Computed properties of Li2CaMgP2O8 (P-3)

Li2CaMgP2O8 was built from Li2BaMgP2O8 (P-3) by replacing Ba by Ca.

PBE: plane-wave DFT (VASP), gave the structure
HSE06@PBE: hybrid DFT (GPAW), at the PBE geometry
SevenNet-0: machine-learned potential, relaxed for itself

Computing times, on virtual CPUs of a shared server
Method | k-points | One run
PBE (VASP) | 5×5×3 | not given
HSE06@PBE (GPAW) | 3×3×2 | 3 min on 2 CPUs
SevenNet-0 | n/a | under 1 s on 1 CPU
One run is the wall time to compute the 14-atom cell from scratch, at fixed geometry with those k-points, plus any analysis of its bands, orbitals and charges, which differs between methods.

The formation energy's elemental references include orthorhombic P.

The crystal is trigonal (P-3). Its primitive cell in POSCAR format:
Li2CaMgP2O8
1.0
5.0132 0 0
-2.5066 4.3416 0
0 0 6.8763
Li O Mg P Ca
2 8 1 2 1
Direct
0.6667 0.3333 0.2368
0.3333 0.6667 0.7632
0.6667 0.3333 0.5119
0.3333 0.6667 0.4881
0.3505 0.2839 0.8077
0.9334 0.6495 0.8077
0.7161 0.0666 0.8077
0.6495 0.7161 0.1923
0.0666 0.3505 0.1923
0.2839 0.9334 0.1923
0 0 0
0.6667 0.3333 0.7353
0.3333 0.6667 0.2647
0 0 0.5

Band gap (eV): PBE gives 5.59, HSE06@PBE gives 7.40
Formation energy (eV/atom): PBE gives −2.622, SevenNet-0 gives −2.638
Volume per atom (Å³): PBE gives 10.69, SevenNet-0 gives 10.74
Bulk modulus (GPa): PBE gives 92, SevenNet-0 gives 86
Harmonic-mean electron mass (m_e): PBE gives 0.498
Shear modulus (GPa): PBE gives 46, SevenNet-0 gives 39
Debye temperature from elasticity (K): PBE gives 595, SevenNet-0 gives 546
Highest TO phonon at Γ (cm⁻¹): PBE gives 1072, SevenNet-0 gives 1072

In PBE the gap is nearly direct; the valence edge is mainly O p.

At 0 K, PBE finds it unstable, with imaginary vibration at the zone centre (down to 55i cm⁻¹).